Relaxed structures: SnMoS4

In SnMoS4, every Mo atom was replaced by W or Re. Each began in the structure of SnMoS4, and the atoms and the lattice relaxed within its symmetry.

SnMoS4 (Cm), relaxed in optB86b-vdW (VASP):
{"group": "Cm", "cell": {"a": 5.861, "b": 3.384, "c": 12.295, "beta": 99.03}, "sites": [["Mo", "2a", 0.0006, 0.5, 0.5008], ["S", "2a", 0.2873, 0, 0.8642], ["S", "2a", 0.2931, 0.5, 0.3769], ["S", "2a", 0.3746, 0.5, 0.6246], ["S", "2a", 0.3788, 0, 0.1355], ["Sn", "2a", 0.4996, 0.5, 0.9999]]}

SnMoS4 (Cm), relaxed in r2SCAN+rVV10 (our DFT code):
{"group": "Cm", "cell": {"a": 5.852, "b": 3.379, "c": 12.444, "beta": 98.86}, "sites": [["Mo", "2a", 0.0003, 0.5, 0.5005], ["S", "2a", 0.2882, 0, 0.8679], ["S", "2a", 0.2938, 0.5, 0.3787], ["S", "2a", 0.3734, 0.5, 0.6221], ["S", "2a", 0.3783, 0, 0.1325], ["Sn", "2a", 0.5, 0.5, 0.0002]]}

SnMoS4 (Cm), relaxed in optB88-vdW (CP2K):
{"group": "Cm", "cell": {"a": 5.943, "b": 3.43, "c": 12.354, "beta": 99.44}, "sites": [["Mo", "2a", 0, 0.5, 0.4991], ["S", "2a", 0.1223, 0.5, 0.864], ["S", "2a", 0.1246, 0, 0.3756], ["S", "2a", 0.2089, 0, 0.6227], ["S", "2a", 0.2104, 0.5, 0.1364], ["Sn", "2a", 0.4998, 0.5, 0.0001]]}

SnWS4 (R3m), relaxed in r2SCAN+rVV10 (our DFT code):
{"group": "R3m", "cell": {"a": 3.393, "c": 36.863}, "sites": [["S", "3a", 0, 0, 0.0681], ["S", "3a", 0, 0, 0.5702], ["S", "3a", 0, 0, 0.6513], ["S", "3a", 0, 0, 0.8192], ["Sn", "3a", 0, 0, 0.4437], ["W", "3a", 0, 0, 0.2774]]}

SnReS4 (P3m1), relaxed in rVV10 (our DFT code):
{"group": "P3m1", "cell": {"a": 3.506, "c": 11.81}, "sites": [["Re", "1c", "2/3", "1/3", 0.5009], ["S", "1a", 0, 0, 0.8669], ["S", "1b", "1/3", "2/3", 0.3812], ["S", "1b", "1/3", "2/3", 0.6205], ["S", "1c", "2/3", "1/3", 0.1327], ["Sn", "1b", "1/3", "2/3", 0.9998]]}

SnReS4 (P3m1), relaxed in optB86b-vdW (VASP):
{"group": "P3m1", "cell": {"a": 3.458, "c": 11.788}, "sites": [["Re", "1c", "2/3", "1/3", 0.5005], ["S", "1a", 0, 0, 0.8677], ["S", "1b", "1/3", "2/3", 0.3815], ["S", "1b", "1/3", "2/3", 0.6194], ["S", "1c", "2/3", "1/3", 0.1327], ["Sn", "1b", "1/3", "2/3", 0.0002]]}

SnReS4 (P3m1), relaxed in r2SCAN+rVV10 (our DFT code):
{"group": "P3m1", "cell": {"a": 3.448, "c": 11.912}, "sites": [["Re", "1b", "1/3", "2/3", 0.4998], ["S", "1a", 0, 0, 0.383], ["S", "1a", 0, 0, 0.6166], ["S", "1b", "1/3", "2/3", 0.8704], ["S", "1c", "2/3", "1/3", 0.1287], ["Sn", "1a", 0, 0, 0.9996]]}

SnReS4 (P3m1), relaxed in optB88-vdW (CP2K):
{"group": "P3m1", "cell": {"a": 3.489, "c": 11.841}, "sites": [["Re", "1b", "1/3", "2/3", 0.4992], ["S", "1a", 0, 0, 0.3808], ["S", "1a", 0, 0, 0.6178], ["S", "1b", "1/3", "2/3", 0.8674], ["S", "1c", "2/3", "1/3", 0.1327], ["Sn", "1a", 0, 0, 0.0001]]}
